Relaxed structures: BaSrTi2O6

A uniaxial stress strained BaSrTi2O6 along [010]. Positive strain is tensile. The atoms and the rest of the lattice relaxed, so that the only stress is the imposed one.

BaSrTi2O6 (Pm), relaxed in PBEsol (GPAW):
{"group": "Pm", "cell": {"a": 3.951, "b": 7.861, "c": 3.961, "beta": 90.1}, "sites": [["Ba", "1b", 0.576, 0.5, 0.4949], ["O", "1a", 0.0631, 0, 0.0112], ["O", "1b", 0.0682, 0.5, 0.0046], ["O", "2c", 0.0672, 0.2418, 0.5091], ["O", "2c", 0.5649, 0.242, 0.0063], ["Sr", "1a", 0.5811, 0, 0.4881], ["Ti", "2c", 0.0838, 0.2453, 0.9852]]}

BaSrTi2O6 (Pm), +0.75% uniaxial strain along [010], relaxed in PBEsol (GPAW) (doubtful):
{"group": "Pm", "cell": {"a": 3.93, "b": 7.922, "c": 3.958, "beta": 90.03}, "sites": [["Ba", "1b", 0.4991, 0.5, 0.5774], ["O", "1a", 0.0021, 0, 0.0614], ["O", "1b", 0.0009, 0.5, 0.0682], ["O", "2c", 0.0013, 0.2417, 0.5624], ["O", "2c", 0.5018, 0.2423, 0.0642], ["Sr", "1a", 0.498, 0, 0.5848], ["Ti", "2c", 0.9969, 0.2451, 0.0874]]}

BaSrTi2O6 (Pm), +1.5% uniaxial strain along [010], relaxed in PBEsol (GPAW) (doubtful):
{"group": "Pm", "cell": {"a": 3.923, "b": 7.981, "c": 3.948, "beta": 90.02}, "sites": [["Ba", "1b", 0.4994, 0.5, 0.5771], ["O", "1a", 0.0011, 0, 0.0631], ["O", "1b", 0.0005, 0.5, 0.0691], ["O", "2c", 0.0009, 0.2417, 0.5631], ["O", "2c", 0.5011, 0.2422, 0.0639], ["Sr", "1a", 0.4988, 0, 0.5839], ["Ti", "2c", 0.9982, 0.2449, 0.0864]]}

BaSrTi2O6 (Pm), +2.25% uniaxial strain along [010], relaxed in PBEsol (GPAW) (doubtful):
{"group": "Pm", "cell": {"a": 3.917, "b": 8.04, "c": 3.939, "beta": 90.01}, "sites": [["Ba", "1b", 0.4997, 0.5, 0.5768], ["O", "1a", 0.0006, 0, 0.0644], ["O", "1b", 0.0002, 0.5, 0.0698], ["O", "2c", 0.0006, 0.2417, 0.5637], ["O", "2c", 0.5006, 0.2422, 0.0637], ["Sr", "1a", 0.4993, 0, 0.5831], ["Ti", "2c", 0.9989, 0.2447, 0.0856]]}

BaSrTi2O6 (Pm), +2.25% uniaxial strain along [010], other dimensions held, relaxed in PBEsol (GPAW) (doubtful: the cells may differ in a second way, such as a distortion that only some of them made, so their differences needn't come from the stated change):
{"group": "Pm", "cell": {"a": 3.934, "b": 8.04, "c": 3.981, "beta": 90.01}, "sites": [["Ba", "1b", 0.4984, 0.5, 0.579], ["O", "1a", 0.003, 0, 0.0608], ["O", "1b", 0.0013, 0.5, 0.0689], ["O", "2c", 0.0024, 0.2415, 0.5594], ["O", "2c", 0.5032, 0.2425, 0.0612], ["Sr", "1a", 0.4967, 0, 0.5891], ["Ti", "2c", 0.9947, 0.2447, 0.0905]]}
